Relaxed structures: CuZnP2O7

The Cu and Zn atoms of CuZnP2O7 were arranged in different patterns on the sites that they share. All patterns used one cell of 22 atoms with 4 of these sites, and the atoms and the lattice relaxed.

CuZnP2O7 (C2), spin-polarized, relaxed in r2SCAN (VASP):
{"group": "C2", "cell": {"a": 6.694, "b": 8.202, "c": 4.534, "beta": 107.25}, "sites": [["Cu", "2a", 0, 0.0076, 0], ["O", "2b", 0, 0.3025, 0.5], ["O", "4c", 0.1185, 0.8199, 0.2831], ["O", "4c", 0.2078, 0.4689, 0.2266], ["O", "4c", 0.2177, 0.162, 0.2224], ["P", "4c", 0.208, 0.3154, 0.4076], ["Zn", "2a", 0, 0.6287, 0]]}

CuZnP2O7 (C2), spin-polarized, relaxed in PBEsol (VASP):
{"group": "C2", "cell": {"a": 6.716, "b": 8.205, "c": 4.549, "beta": 107.53}, "sites": [["Cu", "2a", 0, 0.0078, 0], ["O", "2b", 0, 0.3009, 0.5], ["O", "4c", 0.1161, 0.8201, 0.2816], ["O", "4c", 0.2076, 0.4704, 0.2268], ["O", "4c", 0.2183, 0.1609, 0.2212], ["P", "4c", 0.2081, 0.3154, 0.4071], ["Zn", "2a", 0, 0.6288, 0]]}

CuZnP2O7 (C2/m), spin-polarized, not the ground state, relaxed in PBEsol (VASP):
{"group": "C2/m", "cell": {"a": 9.531, "b": 8.191, "c": 6.736, "beta": 114.46}, "sites": [["Cu", "4g", 0, 0.1886, 0], ["O", "4i", 0.1386, 0, 0.0136], ["O", "4i", 0.1444, 0.5, 0.5388], ["O", "4i", 0.2424, 0.5, 0.2531], ["O", "8j", 0.1119, 0.1549, 0.3972], ["O", "8j", 0.1121, 0.3447, 0.9021], ["P", "4i", 0.2032, 0, 0.4893], ["P", "4i", 0.2034, 0.5, 0.002], ["Zn", "4h", 0, 0.3098, 0.5]]}

CuZnP2O7 (C2/c), spin-polarized, relaxed in PBEsol (VASP):
{"group": "C2/c", "cell": {"a": 9.533, "b": 8.202, "c": 6.73, "beta": 114.73}, "sites": [["Cu", "4e", 0, 0.4391, 0.75], ["O", "4d", 0.25, 0.25, 0.5], ["O", "8f", 0.1083, 0.0989, 0.1423], ["O", "8f", 0.1147, 0.4086, 0.1546], ["O", "8f", 0.1412, 0.2522, 0.7752], ["P", "8f", 0.2032, 0.2509, 0.2451], ["Zn", "4e", 0, 0.0604, 0.75]]}
